Relaxed structures: TaNbMo2P4

Biaxial strain was applied to TaNbMo2P4 in the (100) plane. Positive strain is tensile. Indices refer to the conventional cell of the ordered crystal (Imm2). On the hexagonal axes of the simpler crystal in which Nb and Ta aren't told apart, (100) is of the type {11-20}. The atoms and the rest of the lattice relaxed, so that the only stress is the imposed one.

TaNbMo2P4 (Imm2), -1.6% biaxial strain in the (100) plane, relaxed in PBE (VASP):
{"group": "Imm2", "cell": {"a": 3.33, "b": 12.865, "c": 5.59}, "sites": [["Mo", "4d", 0, 0.2501, 0.9987], ["Nb", "2a", 0, 0, 0.9972], ["P", "4d", 0, 0.1284, 0.3347], ["P", "4d", 0, 0.3715, 0.3355], ["Ta", "2b", 0, 0.5, 0.9983]]}

TaNbMo2P4 (Imm2), -0.8% biaxial strain in the (100) plane, relaxed in PBE (VASP):
{"group": "Imm2", "cell": {"a": 3.304, "b": 12.97, "c": 5.635}, "sites": [["Mo", "4d", 0, 0.25, 0.0006], ["Nb", "2a", 0, 0, 0.0016], ["P", "4d", 0, 0.1285, 0.6662], ["P", "4d", 0, 0.3714, 0.6655], ["Ta", "2b", 0, 0.5, 0.0004]]}

TaNbMo2P4 (Imm2), +0.8% biaxial strain in the (100) plane, relaxed in PBE (VASP):
{"group": "Imm2", "cell": {"a": 3.257, "b": 13.179, "c": 5.726}, "sites": [["Mo", "4d", 0, 0.25, 0.9995], ["Nb", "2a", 0, 0, 0.9995], ["P", "4d", 0, 0.1285, 0.6677], ["P", "4d", 0, 0.3713, 0.6673], ["Ta", "2b", 0, 0.5, 0.9981]]}

TaNbMo2P4 (Imm2), +1.6% biaxial strain in the (100) plane, relaxed in PBE (VASP):
{"group": "Imm2", "cell": {"a": 3.236, "b": 13.284, "c": 5.771}, "sites": [["Mo", "4d", 0, 0.25, 0.0008], ["Nb", "2a", 0, 0, 0.0015], ["P", "4d", 0, 0.1286, 0.3317], ["P", "4d", 0, 0.3713, 0.3319], ["Ta", "2b", 0, 0.5, 0.003]]}

TaNbMo2P4 (Imm2), +1.6% biaxial strain in the (100) plane, other dimensions held, relaxed in PBE (VASP):
{"group": "Imm2", "cell": {"a": 3.279, "b": 13.284, "c": 5.771}, "sites": [["Mo", "4d", 0, 0.25, 0.0004], ["Nb", "2a", 0, 0, 0.0005], ["P", "4d", 0, 0.1286, 0.3324], ["P", "4d", 0, 0.3713, 0.3326], ["Ta", "2b", 0, 0.5, 0.002]]}
